Trigonal Sr6IrO from first principles

Sr6IrO was modelled from Ba6IrO (P-31m) by replacing Ba by Sr.

How was it computed?
r2SCAN: meta-GGA DFT (our DFT code), gave the structure
HSE06: hybrid DFT (our DFT code), relaxed for itself
PBEsol: plane-wave DFT (our DFT code), relaxed for itself
SevenNet-l3i5: machine-learned potential, relaxed for itself

Computing times, on virtual CPUs of a shared AMD EPYC server
Method | k-points | One run
r2SCAN (our DFT code) | 6×6×5 | 65 s on 1 CPU
PBEsol (our DFT code) | 6×6×5 | 38 s on 1 CPU
r2SCAN+rVV10 (our DFT code) | 6×6×5 | 35 s on 4 CPUs
HSE06 (our DFT code) | 5×5×4 | 41 s on 4 CPUs
SevenNet-l3i5 | n/a | under 1 s on 1 CPU
One run is the wall time to compute the 8-atom cell from scratch, at fixed geometry with those k-points, plus any analysis of its bands, orbitals and charges, which differs between methods.

HSE06 tends to make a metal's bands too wide and its moments too large, so a GGA is often nearer to measurement. The density of states is a broadened average over interpolated bands, and can be 20% or more from the value at the Fermi level itself.

Where are the atoms?
Trigonal, P-31m (No. 162), with a = 7.230 Å, c = 7.116 Å
O 1b (0, 0, 1/2)
Sr 6k (0, 0.2941, 0.270)
Ir 1a (0, 0, 0)

What does the calculation predict?
Formation energy (eV/atom): r2SCAN gives −0.701, HSE06 gives −0.621, PBEsol gives −0.629, SevenNet-l3i5 gives −0.670
Volume per atom (Å³): r2SCAN gives 40.27, HSE06 gives 40.47, PBEsol gives 38.23, SevenNet-l3i5 gives 39.42
Bulk modulus (GPa): r2SCAN gives 18, HSE06 gives 17, PBEsol gives 18, SevenNet-l3i5 gives 27
Density of states at E_F (states/eV per atom): r2SCAN gives 0.62, HSE06 gives 0.58, PBEsol gives 0.66
Shear modulus (GPa): r2SCAN gives 7, HSE06 gives 7, PBEsol gives 7, SevenNet-l3i5 gives 8
Debye temperature from elasticity (K): r2SCAN gives 134, HSE06 gives 130, PBEsol gives 134, SevenNet-l3i5 gives 142
Highest phonon at Γ (cm⁻¹): HSE06 gives 211, PBEsol gives 213, SevenNet-l3i5 gives 243

It has no band gap in r2SCAN. It has none in HSE06 either. Local-orbital LDA in the program SIESTA disagrees on the volume per atom, giving 35.12 Å³.

What is known of its stability?
At 0 K, PBEsol finds no imaginary vibration at the zone centre.